Relaxed structures: GaAl2PSb2

In GaAl2PSb2, a fraction x of the Ga atoms was replaced by In. Every composition used one cell of 12 atoms with 2 of these sites, and the atoms and the lattice relaxed.

GaAl2PSb2 (started in Imm2), relaxed in GAM (VASP):
{"group": "Cm", "cell": {"a": 7.359, "b": 12.761, "c": 4.254, "beta": 125.31}, "sites": [["Al", "4b", 0.4819, 0.1508, 0.9825], ["Ga", "2a", 0.0324, 0, 0.0309], ["P", "2a", 0.2522, 0, 0.7514], ["Sb", "4b", 0.2508, 0.3336, 0.7513]]}

GaAl2PSb2 (Imm2), relaxed in r2SCAN+SOC (our DFT code):
{"group": "Imm2", "cell": {"a": 4.194, "b": 12.577, "c": 5.924}, "sites": [["Al", "4d", 0, 0.3475, 0.9833], ["Ga", "2a", 0, 0, 0.0304], ["P", "2b", 0, 0.5, 0.7476], ["Sb", "4d", 0, 0.1648, 0.7528]]}

InGaAl4P2Sb4 (Cm), relaxed in GAM (VASP):
{"group": "Cm", "cell": {"a": 7.449, "b": 12.882, "c": 7.448, "beta": 109.27}, "sites": [["Al", "4b", 0.0074, 0.3498, 0.9907], ["Al", "4b", 0.0098, 0.153, 0.4916], ["Ga", "2a", 0.4827, 0, 0.5181], ["In", "2a", 0.4847, 0.5, 0.0159], ["P", "2a", 0.1085, 0.5, 0.8701], ["P", "2a", 0.1294, 0, 0.3927], ["Sb", "4b", 0.1252, 0.335, 0.3736], ["Sb", "4b", 0.1301, 0.1743, 0.8707]]}

InGaAl4P2Sb4 (Cm), relaxed in r2SCAN+SOC (our DFT code):
{"group": "Cm", "cell": {"a": 7.345, "b": 12.696, "c": 7.345, "beta": 109.2}, "sites": [["Al", "4b", 0.4906, 0.3449, 0.5075], ["Al", "4b", 0.4935, 0.1517, 0.0083], ["Ga", "2a", 0.0158, 0.5, 0.4846], ["In", "2a", 0.0156, 0, 0.9845], ["P", "2a", 0.3676, 0.5, 0.608], ["P", "2a", 0.3912, 0, 0.1337], ["Sb", "4b", 0.3708, 0.3268, 0.1282], ["Sb", "4b", 0.3751, 0.1634, 0.6257]]}

InAl2PSb2 (started in Imm2), relaxed in GAM (VASP):
{"group": "Cm", "cell": {"a": 7.549, "b": 12.988, "c": 4.363, "beta": 125.3}, "sites": [["Al", "4b", 0.0168, 0.3473, 0.0167], ["In", "2a", 0.4668, 0.5, 0.967], ["P", "2a", 0.2264, 0.5, 0.2265], ["Sb", "4b", 0.2616, 0.1729, 0.2615]]}

InAl2PSb2 (Imm2), relaxed in r2SCAN+SOC (our DFT code):
{"group": "Imm2", "cell": {"a": 4.308, "b": 12.799, "c": 6.074}, "sites": [["Al", "4d", 0, 0.1546, 0.985], ["In", "2b", 0, 0.5, 0.0306], ["P", "2a", 0, 0, 0.7707], ["Sb", "4d", 0, 0.3281, 0.7393]]}
